Relaxed structures: Zn2Ga3Al3

Films of Zn2Ga3Al3 were cut with (010) or (100) faces. Each has the bulk's composition, and bare surfaces. Indices refer to the conventional cell of the ordered crystal (Immm). On the tetragonal axes of the simpler crystal in which Al and Ga aren't told apart, (010) is of the type {110} and (100) is of the type {110}. The in-plane lattice was held at the bulk's, and all atoms relaxed.

Zn2Ga3Al3 (Immm), relaxed in PBEsol:
{"group": "Immm", "cell": {"a": 3.945, "b": 3.957, "c": 16.49}, "sites": [["Al", "2c", 0, 0, 0.5], ["Al", "4j", 0, 0.5, 0.371], ["Ga", "2a", 0, 0, 0], ["Ga", "4j", 0, 0.5, 0.1299], ["Zn", "4i", 0, 0, 0.249]]}

The (010) surface of Zn2Ga3Al3 (Immm), 9.9 Å film, relaxed in r2SCAN:
40
Lattice="16.5145 0 0 0 3.9429 0 0 0 20.9137" pbc="T T F"
Ga 2.115 0 6.321
Ga 14.399 0 6.321
Ga 8.257 1.971 6.251
Al 0 1.971 6.447
Al 6.112 0 6.471
Al 10.403 0 6.471
Zn 4.14 1.971 6.553
Zn 12.375 1.971 6.553
Ga 0 0 8.415
Al 8.257 0 8.395
Al 2.092 1.971 8.421
Ga 6.197 1.971 8.438
Ga 10.317 1.971 8.438
Al 14.422 1.971 8.421
Zn 4.086 0 8.514
Zn 12.428 0 8.514
Ga 2.077 0 10.457
Al 6.19 0 10.457
Al 10.325 0 10.457
Ga 14.438 0 10.457
Al 0 1.971 10.457
Zn 4.153 1.971 10.457
Ga 8.257 1.971 10.457
Zn 12.361 1.971 10.457
Zn 4.086 0 12.4
Zn 12.428 0 12.4
Ga 0 0 12.499
Al 8.257 0 12.518
Al 2.092 1.971 12.492
Ga 6.197 1.971 12.476
Ga 10.317 1.971 12.476
Al 14.422 1.971 12.492
Al 6.112 0 14.443
Al 10.403 0 14.443
Zn 4.14 1.971 14.361
Zn 12.375 1.971 14.361
Al 0 1.971 14.467
Ga 2.115 0 14.593
Ga 14.399 0 14.593
Ga 8.257 1.971 14.663

The (010) surface of Zn2Ga3Al3 (Immm), 9.9 Å film, relaxed in PBEsol:
40
Lattice="16.4893 0 0 0 3.9451 0 0 0 20.9137" pbc="T T F"
Ga 8.245 1.973 6.244
Ga 2.129 0 6.304
Ga 14.36 0 6.304
Al 6.088 0 6.432
Al 10.401 0 6.432
Al 0 1.973 6.417
Zn 4.126 1.973 6.527
Zn 12.363 1.973 6.527
Ga 0 0 8.407
Al 8.245 0 8.392
Al 2.096 1.973 8.422
Ga 6.17 1.973 8.428
Ga 10.319 1.973 8.428
Al 14.393 1.973 8.422
Zn 4.095 0 8.507
Zn 12.394 0 8.507
Ga 2.089 0 10.457
Al 6.175 0 10.457
Al 10.314 0 10.457
Ga 14.4 0 10.457
Al 0 1.973 10.457
Zn 4.145 1.973 10.457
Ga 8.245 1.973 10.457
Zn 12.344 1.973 10.457
Zn 4.095 0 12.407
Zn 12.394 0 12.407
Ga 0 0 12.507
Al 8.245 0 12.521
Al 2.096 1.973 12.492
Ga 6.17 1.973 12.486
Ga 10.319 1.973 12.486
Al 14.393 1.973 12.492
Zn 4.126 1.973 14.387
Zn 12.363 1.973 14.387
Al 6.088 0 14.481
Al 10.401 0 14.481
Al 0 1.973 14.497
Ga 2.129 0 14.61
Ga 14.36 0 14.61
Ga 8.245 1.973 14.67
